Relaxed structures: CaCu2Ge

Films of CaCu2Ge with (10-10) faces were cut to different thicknesses. Each has the bulk's composition, and bare surfaces. Indices refer to the conventional cell of the ordered crystal (P63/mmc). The in-plane lattice was held at the bulk's, and all atoms relaxed.

The (10-10) surface of CaCu2Ge (P63/mmc), 3.6 Å film, relaxed in r2SCAN:
8
Lattice="4.1496 0 0 0 9.8721 0 0 0 15.3824" pbc="T T F"
Cu 0 5.411 6.559
Cu 0 9.397 6.559
Ca 0 2.468 6.855
Ge 2.075 0 7.691
Ge 2.075 4.936 7.691
Ca 0 7.404 8.527
Cu 0 0.475 8.824
Cu 0 4.461 8.824

The (10-10) surface of CaCu2Ge (P63/mmc), 3.6 Å film, relaxed in PBEsol:
8
Lattice="4.1268 0 0 0 9.7685 0 0 0 15.3824" pbc="T T F"
Cu 0 5.451 6.594
Cu 0 9.202 6.594
Ca 0 2.442 6.748
Ge 2.063 0 7.691
Ge 2.063 4.884 7.691
Ca 0 7.326 8.635
Cu 0 0.566 8.789
Cu 0 4.318 8.789

The (10-10) surface of CaCu2Ge (P63/mmc), 7.1 Å film, relaxed in r2SCAN:
16
Lattice="4.1496 0 0 0 9.8721 0 0 0 18.956" pbc="T T F"
Cu 0 5.403 6.7
Cu 0 9.405 6.7
Ca 0 2.468 6.753
Ge 2.075 0.206 7.563
Ge 2.075 4.731 7.563
Ca 0 7.404 8.895
Cu 0 0.461 9.004
Cu 0 4.475 9.004
Cu 2.075 5.397 9.952
Cu 2.075 9.411 9.952
Ca 2.075 2.468 10.061
Ge 0 5.142 11.393
Ge 0 9.667 11.393
Ca 2.075 7.404 12.203
Cu 2.075 0.467 12.256
Cu 2.075 4.469 12.256

The (10-10) surface of CaCu2Ge (P63/mmc), 7.1 Å film, relaxed in PBEsol (doubtful: this method may have relaxed the cell to another structure than the given one):
16
Lattice="4.1268 0 0 0 9.7685 0 0 0 18.956" pbc="T T F"
Ca 0 2.442 6.662
Cu 0 5.959 6.835
Cu 0 8.693 6.835
Ge 2.063 0.107 7.483
Ge 2.063 4.777 7.483
Cu 0 0.351 8.912
Cu 0 4.533 8.912
Ca 0 7.326 9.296
Ca 2.063 2.442 9.66
Cu 2.063 5.236 10.044
Cu 2.063 9.417 10.044
Ge 0 4.992 11.473
Ge 0 9.661 11.473
Cu 2.063 1.075 12.121
Cu 2.063 3.809 12.121
Ca 2.063 7.326 12.295

The (10-10) surface of CaCu2Ge (P63/mmc), 10.7 Å film, relaxed in r2SCAN:
24
Lattice="4.1496 0 0 0 9.8721 0 0 0 22.5296" pbc="T T F"
Ca 0 2.468 6.697
Cu 0 6.052 6.798
Cu 0 8.756 6.798
Ge 2.075 0.051 7.494
Ge 2.075 4.885 7.494
Cu 0 0.403 8.822
Cu 0 4.533 8.822
Ca 0 7.404 9.248
Ca 2.075 2.468 9.952
Cu 2.075 5.339 10.02
Cu 2.075 9.469 10.02
Ge 0 0 11.265
Ge 0 4.936 11.265
Cu 2.075 0.403 12.51
Cu 2.075 4.533 12.51
Ca 2.075 7.404 12.577
Ca 0 2.468 13.282
Cu 0 5.339 13.708
Cu 0 9.469 13.708
Ge 2.075 4.987 15.036
Ge 2.075 9.821 15.036
Cu 0 1.116 15.731
Cu 0 3.82 15.731
Ca 0 7.404 15.833

The (10-10) surface of CaCu2Ge (P63/mmc), 10.7 Å film, relaxed in PBEsol:
24
Lattice="4.1268 0 0 0 9.7685 0 0 0 22.5296" pbc="T T F"
Ca 0 2.442 6.729
Cu 0 6.017 6.822
Cu 0 8.636 6.822
Ge 2.063 0.028 7.513
Ge 2.063 4.856 7.513
Cu 0 0.414 8.834
Cu 0 4.47 8.834
Ca 0 7.326 9.269
Ca 2.063 2.442 9.97
Cu 2.063 5.297 10.026
Cu 2.063 9.356 10.026
Ge 0 0 11.265
Ge 0 4.884 11.265
Cu 2.063 0.412 12.503
Cu 2.063 4.472 12.503
Ca 2.063 7.326 12.56
Ca 0 2.442 13.261
Cu 0 5.298 13.696
Cu 0 9.354 13.696
Ge 2.063 4.913 15.017
Ge 2.063 9.74 15.017
Cu 0 1.133 15.708
Cu 0 3.751 15.708
Ca 0 7.326 15.801
